Computed properties of Hf3Sc5In (Imm2)

Hf3Sc5In was modelled from Ti8In (I4/mmm) by replacing Ti by Sc, then replacing 37.5% of the Sc by Hf in an ordered pattern.

Method
Structure relaxed by r2SCAN in a DFT program. Relaxed separately: the hybrid HSE06 and PBEsol.

Computing times, on virtual CPUs of a shared AMD EPYC server
Method | k-points | One run
r2SCAN | 7×7×7 | 2.5 min on 1 CPU
PBEsol | 7×7×7 | 91 s on 1 CPU
r2SCAN+SOC | 7×7×7 | 2.4 min on 4 CPUs
HSE06 | 7×7×7 | 81 s on 12 CPUs
One run is the wall time to compute the 9-atom cell from scratch, at fixed geometry with those k-points, plus any analysis of its bands, orbitals and charges, which differs between methods.

HSE06 tends to make a metal's bands too wide and its moments too large, so a GGA is often nearer to measurement. The density of states is a broadened average over interpolated bands, and can be 20% or more from the value at the Fermi level itself.

Structure
{"space_group": "Imm2 (No. 44)", "abc_angstrom": [4.47, 9.58, 9.712], "angles": [90, 90, 90], "sites": [["Hf", "4d", 0, 0.333, 0.6663], ["Sc", "4d", 0, 0.336, 0.3354], ["Hf", "2a", 0, 0, 0.6607], ["Sc", "2a", 0, 0, 0.3293], ["Sc", "4d", 0, 0.3345, 0.0027], ["In", "2a", 0, 0, 0.0013]]}

Properties
Property | Method and value
Formation energy (eV/atom) | r2SCAN gives −0.038, HSE06 gives −0.016, PBEsol gives −0.045
Volume per atom (Å³) | r2SCAN gives 23.11, HSE06 gives 23.42, PBEsol gives 22.15
Bulk modulus (GPa) | PBEsol gives 77
Density of states within 0.4 eV of E_F (states/eV per atom) | r2SCAN gives 1.33, HSE06 gives 1.05, PBEsol gives 1.38
Shear modulus (GPa) | PBEsol gives 37
Debye temperature from elasticity (K) | PBEsol gives 267

It has no band gap in r2SCAN, and the states at the Fermi level are mainly Sc d and Hf d. It has none in HSE06 either.

Stability
At 0 K, r2SCAN finds no imaginary vibration at the zone centre. Its r2SCAN energy of mixing from Sc8In and Hf8In in the I4/mmm structure is +54 meV/atom.